KAu3S2 (C2/m)

The starting structure is that of KCu3S2 (C2/m), with Cu replaced by Au.

Quantum ESPRESSO relaxed the cell in PBE, with GBRV 1.5 ultrasoft PBE pseudopotentials, cutoffs of 45 Ry for the orbitals and 360 Ry for the density, and Gaussian smearing of 0.02 eV. That geometry also served for the hybrid HSE06@PBE (GPAW). A copy was also relaxed with the machine-learned potential PET-MAD-S 1.6+D3(BJ).

Computing times, on virtual CPUs of a shared server
Method | k-points | One run
PBE (Quantum ESPRESSO) | 6×6×3 | 5.8 min on 8 CPUs
HSE06@PBE (GPAW) | 3×3×2 | not given
PET-MAD-S 1.6+D3(BJ) | n/a | under 1 s on 1 CPU
One run is the wall time to compute the 12-atom cell from scratch, at fixed geometry with those k-points, plus any analysis of its bands, orbitals and charges, which differs between methods.

A machine-learned potential finds that this structure, once disturbed, distorts and gains at least 14 meV per atom. The formation energy's elemental references include the S8 molecule.

Property | Method and value
Band gap (eV) | PBE gives 1.22, HSE06@PBE gives 2.01
Formation energy (eV/atom) | PBE gives −0.321, PET-MAD-S 1.6+D3(BJ) gives −0.411
Volume per atom (Å³) | PBE gives 28.07, PET-MAD-S 1.6+D3(BJ) gives 24.00
Bulk modulus (GPa) | PET-MAD-S 1.6+D3(BJ) gives 34

In PBE the gap is indirect; the valence edge is mainly S p and Au d. Local-orbital PW91 in the program SIESTA has no result, as it relaxes the parent to another structure.

At 0 K, PET-MAD-S 1.6+D3(BJ) finds no imaginary vibration in a supercell of 24 atoms.

data_KAu3S2
_symmetry_space_group_name_H-M 'C2/m'
_symmetry_Int_Tables_number 12
_cell_length_a 19.255
_cell_length_b 4.452
_cell_length_c 8.665
_cell_angle_alpha 90
_cell_angle_beta 114.91
_cell_angle_gamma 90
loop_
_atom_site_label
_atom_site_fract_x
_atom_site_fract_y
_atom_site_fract_z
S1 0.5249 0 0.2915
S2 0.7566 0 0.2423
K1 0.8715 0 0.0549
Au1 0.6421 0 0.2751
Au2 0.0398 0 0.3872
Au3 0.287 0 0.3352